Relaxed structures: MoCrC2

One point defect at a time was put into MoCrC2: C vacancy; Cr vacancy; Mo-on-Cr antisite. The perfect cell has 32 atoms. Its lattice was held, and the atoms relaxed.

A neutral C vacancy in MoCrC2 (P63/mmc), 32-atom cell, relaxed in PBEsol (GPAW):
{"group": "P3m1", "cell": {"a": 5.592, "c": 10.87}, "sites": [["C", "1a", 0, 0, 0.1434], ["C", "1c", "2/3", "1/3", 0.6318], ["C", "1c", "2/3", "1/3", 0.8654], ["C", "3d", 0.1665, 0.3329, 0.6345], ["C", "3d", 0.1665, 0.3331, 0.8644], ["C", "3d", 0.5007, 0.0014, 0.3655], ["C", "3d", 0.5016, 0.0031, 0.1348], ["Cr", "1b", "1/3", "2/3", 0.2494], ["Cr", "1b", "1/3", "2/3", 0.75], ["Cr", "3d", 0.333, 0.1665, 0.7501], ["Cr", "3d", 0.3407, 0.1704, 0.2478], ["Mo", "1b", "1/3", "2/3", 0.5001], ["Mo", "1b", "1/3", "2/3", 0.9987], ["Mo", "3d", 0.3331, 0.1665, 0.9996], ["Mo", "3d", 0.3418, 0.1709, 0.5022]]}

A neutral Cr vacancy in MoCrC2 (P63/mmc), 32-atom cell, relaxed in PBEsol (GPAW):
{"group": "P-6m2", "cell": {"a": 5.592, "c": 10.87}, "sites": [["C", "2h", "1/3", "2/3", 0.3837], ["C", "2i", "2/3", "1/3", 0.1105], ["C", "6n", 0.1767, 0.3534, 0.1182], ["C", "6n", 0.3308, 0.1654, 0.3844], ["Cr", "1b", 0, 0, 0.5], ["Cr", "3j", 0.0072, 0.5036, 0], ["Cr", "3k", 0.0003, 0.5002, 0.5], ["Mo", "2g", 0, 0, 0.241], ["Mo", "6n", 0.5004, 0.0008, 0.2498]]}

A neutral Mo-on-Cr antisite in MoCrC2 (P63/mmc), 32-atom cell, relaxed in PBEsol (GPAW):
{"group": "P-6m2", "cell": {"a": 5.592, "c": 10.87}, "sites": [["C", "2h", "1/3", "2/3", 0.386], ["C", "2i", "2/3", "1/3", 0.1153], ["C", "6n", 0.1706, 0.3411, 0.1189], ["C", "6n", 0.3334, 0.1667, 0.3864], ["Cr", "1b", 0, 0, 0.5], ["Cr", "3j", 0.0002, 0.5001, 0], ["Cr", "3k", 0.0001, 0.5, 0.5], ["Mo", "1a", 0, 0, 0], ["Mo", "2g", 0, 0, 0.2534], ["Mo", "6n", 0.5003, 0.0006, 0.2515]]}
